Relaxed structures: MgCdSSe

One point defect at a time was put into MgCdSSe: Mg vacancy; Se vacancy; Cd vacancy. The perfect cell has 36 atoms. Its lattice was held, and the atoms relaxed.

A neutral Mg vacancy in MgCdSSe (P3m1), 36-atom cell, spin-polarized, relaxed in PBEsol:
{"group": "R3m", "cell": {"a": 12.509, "c": 20.2}, "sites": [["Cd", "9b", 0.1084, 0.2169, 0.0607], ["Cd", "9b", 0.11, 0.2199, 0.3886], ["Cd", "9b", 0.1103, 0.5551, 0.3922], ["Mg", "3a", 0, 0, 0.5534], ["Mg", "3a", 0, 0, 0.8861], ["Mg", "18c", 0.0035, 0.3365, 0.886], ["S", "3a", 0, 0, 0.1045], ["S", "3a", 0, 0, 0.4324], ["S", "3a", 0, 0, 0.7649], ["S", "18c", 0.0003, 0.3323, 0.431], ["Se", "9b", 0.105, 0.2099, 0.2591], ["Se", "9b", 0.1103, 0.5551, 0.2617], ["Se", "9b", 0.1108, 0.2216, 0.9294]]}

A neutral Se vacancy in MgCdSSe (P3m1), 36-atom cell, relaxed in PBEsol:
{"group": "R3m", "cell": {"a": 12.509, "c": 20.2}, "sites": [["Cd", "3a", 0, 0, 0.1254], ["Cd", "3a", 0, 0, 0.5031], ["Cd", "3a", 0, 0, 0.8387], ["Cd", "18c", 0.0003, 0.3351, 0.5059], ["Mg", "9b", 0.2153, 0.1077, 0.0055], ["Mg", "9b", 0.2176, 0.1088, 0.3243], ["Mg", "9b", 0.2221, 0.4442, 0.3319], ["S", "9b", 0.2101, 0.105, 0.2021], ["S", "9b", 0.2199, 0.11, 0.8828], ["S", "9b", 0.2217, 0.1108, 0.5442], ["Se", "3a", 0, 0, 0.3726], ["Se", "3a", 0, 0, 0.7089], ["Se", "18c", 0.0041, 0.3345, 0.0405]]}

A neutral Cd vacancy in MgCdSSe (P3m1), 36-atom cell, spin-polarized, relaxed in PBEsol:
{"group": "R3m", "cell": {"a": 12.509, "c": 20.2}, "sites": [["Cd", "3a", 0, 0, 0.5007], ["Cd", "3a", 0, 0, 0.8381], ["Cd", "18c", 0.0018, 0.3342, 0.8366], ["Mg", "9b", 0.2211, 0.1106, 0.6631], ["Mg", "9b", 0.2213, 0.1107, 0.3269], ["Mg", "9b", 0.2218, 0.1109, 0.0007], ["S", "9b", 0.2212, 0.1106, 0.542], ["S", "9b", 0.2215, 0.443, 0.8732], ["S", "9b", 0.2222, 0.1111, 0.878], ["Se", "3a", 0, 0, 0.044], ["Se", "3a", 0, 0, 0.3711], ["Se", "3a", 0, 0, 0.7075], ["Se", "18c", 0.0011, 0.3319, 0.3726]]}
